Relaxed structures: Zn5S4Se

A uniaxial stress strained Zn5S4Se along [1-100]. Positive strain is tensile. Indices refer to the conventional cell of the ordered crystal (R3m). The atoms and the rest of the lattice relaxed, so that the only stress is the imposed one.

Zn5S4Se (R3m), -0.5% uniaxial strain along [1-100], relaxed in PBEsol (VASP):
{"group": "Cm", "cell": {"a": 6.591, "b": 3.834, "c": 15.834, "beta": 98.01}, "sites": [["S", "2a", 0.0165, 0.5, 0.5554], ["S", "2a", 0.0489, 0, 0.145], ["S", "2a", 0.3184, 0, 0.9486], ["S", "2a", 0.417, 0.5, 0.7516], ["Se", "2a", 0.2825, 0.5, 0.3483], ["Zn", "2a", 0.0002, 0, 0.9969], ["Zn", "2a", 0.2306, 0.5, 0.1929], ["Zn", "2a", 0.2676, 0, 0.8001], ["Zn", "2a", 0.367, 0.5, 0.6035], ["Zn", "2a", 0.4679, 0, 0.4077]]}

Zn5S4Se (R3m), +0.5% uniaxial strain along [1-100], relaxed in PBEsol (VASP):
{"group": "Cm", "cell": {"a": 6.657, "b": 3.818, "c": 15.802, "beta": 98.04}, "sites": [["S", "2a", 0.0199, 0.5, 0.5555], ["S", "2a", 0.0483, 0, 0.1452], ["S", "2a", 0.3146, 0, 0.9488], ["S", "2a", 0.417, 0.5, 0.7518], ["Se", "2a", 0.2832, 0.5, 0.3485], ["Zn", "2a", 0.2317, 0.5, 0.1927], ["Zn", "2a", 0.2654, 0, 0.8], ["Zn", "2a", 0.3682, 0.5, 0.6033], ["Zn", "2a", 0.4704, 0, 0.4075], ["Zn", "2a", 0.4981, 0.5, 0.9967]]}

Zn5S4Se (R3m), +1% uniaxial strain along [1-100], relaxed in PBEsol (VASP):
{"group": "Cm", "cell": {"a": 6.69, "b": 3.811, "c": 15.788, "beta": 98.06}, "sites": [["S", "2a", 0.0216, 0.5, 0.5556], ["S", "2a", 0.0477, 0, 0.1453], ["S", "2a", 0.3129, 0, 0.9489], ["S", "2a", 0.417, 0.5, 0.7519], ["Se", "2a", 0.2836, 0.5, 0.3486], ["Zn", "2a", 0.2318, 0.5, 0.1926], ["Zn", "2a", 0.2645, 0, 0.7999], ["Zn", "2a", 0.3689, 0.5, 0.6032], ["Zn", "2a", 0.4716, 0, 0.4074], ["Zn", "2a", 0.4971, 0.5, 0.9966]]}

Zn5S4Se (R3m), +1% uniaxial strain along [1-100], other dimensions held, relaxed in PBEsol (VASP):
{"group": "Cm", "cell": {"a": 6.69, "b": 3.824, "c": 15.816, "beta": 98.11}, "sites": [["S", "2a", 0.0205, 0.5, 0.5556], ["S", "2a", 0.0481, 0, 0.1453], ["S", "2a", 0.314, 0, 0.9489], ["S", "2a", 0.417, 0.5, 0.7519], ["Se", "2a", 0.2832, 0.5, 0.3487], ["Zn", "2a", 0.2319, 0.5, 0.1926], ["Zn", "2a", 0.265, 0, 0.7999], ["Zn", "2a", 0.3684, 0.5, 0.6032], ["Zn", "2a", 0.4708, 0, 0.4074], ["Zn", "2a", 0.4978, 0.5, 0.9966]]}
